Relaxed structures: CoCu3Al2

Films of CoCu3Al2 with (11-20) faces were cut to different thicknesses. Each has the bulk's composition, and bare surfaces. Indices refer to the conventional cell of the ordered crystal (R-3m). The in-plane lattice was held at the bulk's, and all atoms relaxed.

The (11-20) surface of CoCu3Al2 (R-3m), 3.9 Å film, spin-polarized, relaxed in PBEsol (VASP):
12
Lattice="7.0248 -0.0068 0 -2.1103 6.3364 0 0 0 14.9257" pbc="T T F"
Cu 3.427 2.35 6.281
Cu 1.487 3.979 6.281
Cu -1.055 3.168 6.397
Co 3.512 -0.003 6.631
Al 0.897 1.744 7.096
Al 4.017 4.585 7.096
Al 5.072 1.417 7.829
Al -0.158 4.912 7.829
Co 2.457 3.165 8.294
Cu 0 0 8.529
Cu 2.543 0.811 8.645
Cu 2.372 5.519 8.645

The (11-20) surface of CoCu3Al2 (R-3m), 5.8 Å film, spin-polarized, relaxed in PBEsol (VASP):
18
Lattice="7.0248 -0.0068 0 -2.1103 6.3364 0 0 0 16.8514" pbc="T T F"
Co 3.512 -0.003 6.389
Cu -1.055 3.168 6.427
Cu 3.67 2.34 6.638
Cu 1.245 3.989 6.638
Al 5.651 0.784 6.695
Al -0.737 5.545 6.695
Cu 0 0 8.426
Cu 2.486 0.8 8.426
Al 0.269 2.42 8.426
Co 2.457 3.165 8.426
Al 4.646 3.91 8.426
Cu 2.429 5.53 8.426
Al 5.651 0.784 10.157
Cu 3.67 2.34 10.213
Cu 1.245 3.989 10.213
Al -0.737 5.545 10.157
Cu -1.055 3.168 10.424
Co 3.512 -0.003 10.463
